Relaxed structures: InGaAl2O6

In InGaAl2O6, a fraction x of the Al atoms was replaced by Sc. Every composition used one cell of 10 atoms with 2 of these sites, and the atoms and the lattice relaxed.

InGaScAlO6 (Cm), relaxed in PBE (VASP):
{"group": "Cm", "cell": {"a": 12.342, "b": 3.145, "c": 6.354, "beta": 105.89}, "sites": [["Al", "2a", 0.1032, 0, 0.8055], ["Ga", "2a", 0.3539, 0, 0.6831], ["In", "2a", 0.3723, 0.5, 0.1788], ["O", "2a", 0.0247, 0.5, 0.7688], ["O", "2a", 0.1645, 0, 0.5704], ["O", "2a", 0.1824, 0, 0.101], ["O", "2a", 0.3317, 0.5, 0.4698], ["O", "2a", 0.3326, 0.5, 0.8502], ["O", "2a", 0.4853, 0, 0.2389], ["Sc", "2a", 0.1494, 0.5, 0.3334]]}

InGaSc2O6 (Cm), unstable to distortion according to a learned potential, relaxed in PBE (VASP):
{"group": "Cm", "cell": {"a": 11.687, "b": 3.179, "c": 6.823, "beta": 105.13}, "sites": [["Ga", "2a", 0.3509, 0, 0.6622], ["In", "2a", 0.3632, 0.5, 0.1686], ["O", "2a", 0.0193, 0.5, 0.7892], ["O", "2a", 0.1625, 0, 0.5356], ["O", "2a", 0.2057, 0, 0.1451], ["O", "2a", 0.2896, 0.5, 0.8449], ["O", "2a", 0.3464, 0.5, 0.4854], ["O", "2a", 0.4804, 0, 0.211], ["Sc", "2a", 0.1306, 0, 0.8202], ["Sc", "2a", 0.1514, 0.5, 0.338]]}
